Crystal record: CuAgBi2O4 (C2/m)

CuAgBi2O4 was modelled from CuBiO2 (C2/m) by replacing 50% of the Cu by Ag in an ordered pattern.

The geometry is from HSE06 (our DFT code, 420 eV cutoff) under symmetry constraints. Values from r2SCAN (our DFT code), PBEsol+U (VASP; U = 4 eV on Cu d) and the machine-learned potential SevenNet-l3i5 follow a separate relaxation.

Computing times, on virtual CPUs of a shared AMD EPYC server
Method | k-points | One run
HSE06 (our DFT code) | 8×8×4 | 85 s on 4 CPUs
r2SCAN (our DFT code) | 8×8×4 | 90 s on 1 CPU
PBEsol+U (VASP) | 8×8×4 | not given
r2SCAN+rVV10 (our DFT code) | 8×8×4 | 52 s on 1 CPU
OFR2 (VASP) | 8×8×4 | not given
PBEsol0 (our DFT code) | 5×5×3 | 69 s on 2 CPUs
SevenNet-l3i5 | n/a | under 1 s on 1 CPU
One run is the wall time to compute the 8-atom cell from scratch, at fixed geometry with those k-points, plus any analysis of its bands, orbitals and charges, which differs between methods. Semilocal runs correct the energies, forces and stresses of PBEsol0 (our DFT code) for a coarse k-mesh, and a single run's time leaves them out.

Spin-orbit coupling is left out of the properties listed below, though the crystal holds Bi.

Band gap (eV): HSE06 gives 2.38, r2SCAN gives 1.29, PBEsol+U gives 0.93
Formation energy (eV/atom): HSE06 gives −0.768, r2SCAN gives −0.869, SevenNet-l3i5 gives −0.835
Volume per atom (Å³): HSE06 gives 17.97, r2SCAN gives 17.49, PBEsol+U gives 17.13, SevenNet-l3i5 gives 18.16
Bulk modulus (GPa): SevenNet-l3i5 gives 55
Harmonic-mean electron mass (m_e): r2SCAN gives 0.402
Shear modulus (GPa): SevenNet-l3i5 gives 20
Debye temperature from elasticity (K): SevenNet-l3i5 gives 207

In HSE06 the gap is indirect.

At 0 K, HSE06 finds no imaginary vibration at the zone centre, though SevenNet-l3i5 finds a vibration that is very soft or unstable.

The crystal is monoclinic (C2/m). Its primitive cell in extended XYZ format, in Å:
8
Lattice="-0.7821 -1.7797 -5.7849 -0.7821 1.7797 -5.7849 6.9459 0 -0.2539" pbc="T T T"
O 0.747 0 -1.922
O 4.634 0 -9.902
O 2.881 0 -4.1
O 2.501 0 -7.724
Ag 0 0 0
Cu 2.691 0 -5.912
Bi 4.689 0 -2.999
Bi 0.693 0 -8.825

Bi has 5 O at 2.12 to 2.50 Å.